Relaxed structures: Pt2Ge3

Films of Pt2Ge3 were cut with (001) or (100) faces. Each has the bulk's composition, and bare surfaces. The in-plane lattice was held at the bulk's, and all atoms relaxed.

Pt2Ge3 (Pnma), relaxed in PBEsol (GPAW):
{"group": "Pnma", "cell": {"a": 16.402, "b": 3.404, "c": 6.205}, "sites": [["Ge", "4c", 0.0707, 0.75, 0.4409], ["Ge", "4c", 0.1128, 0.25, 0.9104], ["Ge", "4c", 0.2321, 0.25, 0.6548], ["Pt", "4c", 0.0062, 0.75, 0.8061], ["Pt", "4c", 0.1699, 0.25, 0.2904]]}

The (001) surface of Pt2Ge3 (Pnma), 9.3 Å film, relaxed in PBEsol (GPAW):
30
Lattice="16.402 0 0 0 3.4042 0 0 0 21.5581" pbc="T T F"
Ge 1.745 0.851 6.704
Ge 7.134 0.851 6.675
Ge 12.025 0.851 7.299
Pt 0.115 2.553 7.327
Pt 5.463 2.553 7.709
Pt 13.631 2.553 7.899
Ge 3.762 0.851 8.185
Pt 8.212 2.553 8.188
Ge 9.941 0.851 8.619
Ge 15.264 0.851 8.739
Ge 1.256 2.553 9.522
Ge 6.402 2.553 9.965
Ge 12.567 2.553 10.134
Pt 2.796 0.851 10.548
Pt 8.111 0.851 10.6
Pt 10.997 0.851 11.01
Pt 16.312 0.851 10.958
Ge 4.366 2.553 11.424
Ge 14.603 2.553 11.593
Ge 9.457 2.553 12.036
Ge 7.063 0.851 12.819
Ge 1.74 0.851 12.939
Ge 11.963 0.851 13.374
Pt 0.011 2.553 13.37
Pt 5.43 2.553 13.659
Pt 13.664 2.553 13.849
Pt 8.316 2.553 14.231
Ge 3.824 0.851 14.259
Ge 9.946 0.851 14.854
Ge 15.335 0.851 14.883

The (100) surface of Pt2Ge3 (Pnma), 8.2 Å film, relaxed in PBEsol (GPAW):
10
Lattice="3.4042 0 0 0 6.2049 0 0 0 20.6033" pbc="T T F"
Ge 0.851 5.308 6.356
Pt 0.851 1.164 7.631
Ge 0.851 3.648 8.37
Ge 2.553 0.344 9.139
Pt 2.553 4.246 10.157
Pt 0.851 1.959 10.446
Ge 0.851 5.861 11.464
Ge 2.553 2.557 12.233
Pt 2.553 5.041 12.972
Ge 2.553 0.897 14.248
